Relaxed structures: LaNbO4

Films of LaNbO4 with (010) faces were cut to different thicknesses. Each has the bulk's composition, and bare surfaces. Indices refer to the conventional cell of the ordered crystal (P2/c). The in-plane lattice was held at the bulk's, and all atoms relaxed.

LaNbO4 (P2/c), relaxed in HSE06:
{"group": "P2/c", "cell": {"a": 5.284, "b": 5.711, "c": 5.475, "beta": 95.93}, "sites": [["La", "2e", 0, 0.2394, 0.75], ["Nb", "2f", 0.5, 0.3122, 0.25], ["O", "4g", 0.2625, 0.1015, 0.1124], ["O", "4g", 0.2762, 0.4388, 0.4856]]}

The (010) surface of LaNbO4 (P2/c), 5.7 Å film, relaxed in HSE06:
12
Lattice="5.4716 0.0204 0 -0.5704 5.2586 0 0 0 17.9976" pbc="T T F"
O 5.08 1.777 6.633
O 2.557 3.513 6.633
La 1.368 0.005 7.538
Nb 3.819 2.645 7.595
O 2.936 1.285 8.571
O 4.701 4.004 8.571
O 0.2 1.275 9.427
O 1.965 3.994 9.427
Nb 1.083 2.634 10.403
La 4.104 0.015 10.46
O 2.345 1.766 11.365
O -0.179 3.502 11.365

The (010) surface of LaNbO4 (P2/c), 5.7 Å film, relaxed in PBEsol:
12
Lattice="5.4562 0.0001 0 -0.5882 5.2442 0 0 0 17.9976" pbc="T T F"
O 5.053 1.74 6.653
O 2.543 3.505 6.653
La 1.364 0 7.536
Nb 3.798 2.622 7.634
O 2.891 1.269 8.612
O 4.705 3.975 8.612
O 0.163 1.269 9.385
O 1.977 3.975 9.385
Nb 1.07 2.622 10.364
La 4.092 0 10.461
O 2.325 1.74 11.344
O -0.185 3.505 11.344

The (010) surface of LaNbO4 (P2/c), 5.7 Å film, relaxed in r2SCAN:
12
Lattice="5.4944 0.0275 0 -0.5659 5.2711 0 0 0 17.9976" pbc="T T F"
O 5.098 1.778 6.638
O 2.578 3.534 6.638
La 1.374 0.007 7.525
Nb 3.838 2.656 7.618
O 2.928 1.296 8.589
O 4.747 4.016 8.589
O 0.181 1.282 9.409
O 2 4.003 9.409
Nb 1.091 2.642 10.38
La 4.121 0.021 10.473
O 2.351 1.765 11.36
O -0.169 3.52 11.36

The (010) surface of LaNbO4 (P2/c), 11.3 Å film, relaxed in HSE06:
24
Lattice="5.4716 0.0204 0 -0.5704 5.2586 0 0 0 23.6613" pbc="T T F"
O 5.127 1.824 6.589
O 2.51 3.465 6.589
La 1.368 0.005 7.516
Nb 3.819 2.645 7.529
O 3.031 1.203 8.467
O 4.606 4.086 8.467
O 0.343 1.459 9.494
O 1.823 3.81 9.494
La 4.104 0.015 10.374
Nb 1.083 2.634 10.704
O 2.425 1.45 11.471
O -0.26 3.819 11.471
O 5.161 1.46 12.19
O 2.476 3.829 12.19
Nb 3.819 2.645 12.958
La 1.368 0.005 13.287
O 3.079 1.469 14.167
O 4.558 3.82 14.167
O 0.296 1.193 15.194
O 1.87 4.076 15.194
La 4.104 0.015 16.145
Nb 1.083 2.634 16.132
O 2.391 1.814 17.072
O -0.226 3.455 17.072

The (010) surface of LaNbO4 (P2/c), 11.3 Å film, relaxed in PBEsol:
24
Lattice="5.4562 0.0001 0 -0.5882 5.2442 0 0 0 23.6613" pbc="T T F"
O 5.114 1.795 6.63
O 2.482 3.45 6.63
La 1.364 0 7.552
Nb 3.798 2.622 7.576
O 3.011 1.183 8.526
O 4.585 4.062 8.526
O 0.349 1.434 9.488
O 1.79 3.811 9.488
La 4.092 0 10.388
Nb 1.07 2.622 10.72
O 2.43 1.433 11.486
O -0.29 3.811 11.486
O 5.158 1.433 12.175
O 2.438 3.811 12.175
Nb 3.798 2.622 12.941
La 1.364 0 13.273
O 3.078 1.434 14.173
O 4.519 3.811 14.173
O 0.283 1.183 15.135
O 1.857 4.062 15.135
La 4.092 0 16.109
Nb 1.07 2.622 16.085
O 2.386 1.794 17.032
O -0.246 3.45 17.032

The (010) surface of LaNbO4 (P2/c), 11.3 Å film, relaxed in r2SCAN:
24
Lattice="5.4944 0.0275 0 -0.5659 5.2711 0 0 0 23.6613" pbc="T T F"
O 5.148 1.833 6.596
O 2.528 3.479 6.596
La 1.374 0.007 7.501
Nb 3.838 2.656 7.555
O 3.031 1.204 8.483
O 4.645 4.109 8.483
O 0.322 1.474 9.466
O 1.859 3.811 9.466
La 4.121 0.021 10.377
Nb 1.091 2.642 10.683
O 2.42 1.45 11.469
O -0.239 3.835 11.469
O 5.168 1.463 12.192
O 2.508 3.849 12.192
Nb 3.838 2.656 12.978
La 1.374 0.007 13.285
O 3.069 1.487 14.195
O 4.607 3.825 14.195
O 0.284 1.19 15.179
O 1.897 4.095 15.179
Nb 1.091 2.642 16.106
La 4.121 0.021 16.16
O 2.401 1.82 17.065
O -0.219 3.465 17.065

The (010) surface of LaNbO4 (P2/c), 17.0 Å film, relaxed in HSE06:
36
Lattice="5.4716 0.0204 0 -0.5704 5.2586 0 0 0 29.325" pbc="T T F"
O 5.133 1.825 6.564
O 2.504 3.464 6.564
La 1.368 0.005 7.504
Nb 3.819 2.645 7.495
O 3.042 1.206 8.444
O 4.595 4.083 8.444
O 0.369 1.445 9.483
O 1.796 3.824 9.483
La 4.104 0.015 10.349
Nb 1.083 2.634 10.699
O 2.457 1.458 11.454
O -0.291 3.811 11.454
O 5.212 1.467 12.159
O 2.425 3.822 12.159
Nb 3.819 2.645 12.892
La 1.368 0.005 13.289
O 3.183 1.399 14.089
O 4.454 3.89 14.089
O 0.448 1.389 15.236
O 1.718 3.88 15.236
La 4.104 0.015 16.036
Nb 1.083 2.634 16.432
O 2.477 1.457 17.166
O -0.311 3.812 17.166
O 5.193 1.468 17.871
O 2.444 3.821 17.871
Nb 3.819 2.645 18.626
La 1.368 0.005 18.976
O 3.105 1.455 19.842
O 4.532 3.834 19.842
O 0.306 1.196 20.881
O 1.859 4.073 20.881
La 4.104 0.015 21.821
Nb 1.083 2.634 21.829
O 2.397 1.815 22.761
O -0.232 3.454 22.761

The (010) surface of LaNbO4 (P2/c), 17.0 Å film, relaxed in PBEsol:
36
Lattice="5.4562 0.0001 0 -0.5882 5.2442 0 0 0 29.325" pbc="T T F"
O 5.119 1.796 6.628
O 2.477 3.449 6.628
La 1.364 0 7.561
Nb 3.798 2.622 7.569
O 3.02 1.185 8.527
O 4.576 4.059 8.527
O 0.372 1.421 9.497
O 1.768 3.823 9.497
La 4.092 0 10.387
Nb 1.07 2.622 10.734
O 2.454 1.44 11.493
O -0.314 3.805 11.493
O 5.201 1.435 12.166
O 2.395 3.81 12.166
Nb 3.798 2.622 12.899
La 1.364 0 13.304
O 3.177 1.369 14.117
O 4.419 3.875 14.117
O 0.449 1.369 15.208
O 1.691 3.875 15.208
La 4.092 0 16.021
Nb 1.07 2.622 16.426
O 2.473 1.434 17.158
O -0.333 3.81 17.158
O 5.182 1.44 17.832
O 2.414 3.805 17.832
Nb 3.798 2.622 18.591
La 1.364 0 18.938
O 3.1 1.421 19.828
O 4.496 3.823 19.828
O 0.292 1.185 20.798
O 1.848 4.059 20.798
La 4.092 0 21.764
Nb 1.07 2.622 21.756
O 2.391 1.796 22.697
O -0.251 3.449 22.697

The (010) surface of LaNbO4 (P2/c), 17.0 Å film, relaxed in r2SCAN:
36
Lattice="5.4944 0.0275 0 -0.5659 5.2711 0 0 0 29.325" pbc="T T F"
O 5.155 1.833 6.568
O 2.521 3.479 6.568
La 1.374 0.007 7.49
Nb 3.838 2.656 7.518
O 3.044 1.208 8.458
O 4.632 4.104 8.458
O 0.353 1.457 9.456
O 1.828 3.828 9.456
La 4.121 0.021 10.351
Nb 1.091 2.642 10.68
O 2.454 1.458 11.453
O -0.273 3.827 11.453
O 5.223 1.471 12.157
O 2.453 3.842 12.157
Nb 3.838 2.656 12.905
La 1.374 0.007 13.288
O 3.186 1.409 14.109
O 4.49 3.904 14.109
O 0.439 1.395 15.216
O 1.742 3.89 15.216
La 4.121 0.021 16.037
Nb 1.091 2.642 16.42
O 2.476 1.457 17.168
O -0.294 3.828 17.168
O 5.202 1.471 17.872
O 2.474 3.841 17.872
Nb 3.838 2.656 18.644
La 1.374 0.007 18.974
O 3.101 1.47 19.869
O 4.575 3.842 19.869
O 0.296 1.195 20.867
O 1.885 4.09 20.867
La 4.121 0.021 21.835
Nb 1.091 2.642 21.807
O 2.408 1.82 22.757
O -0.227 3.465 22.757
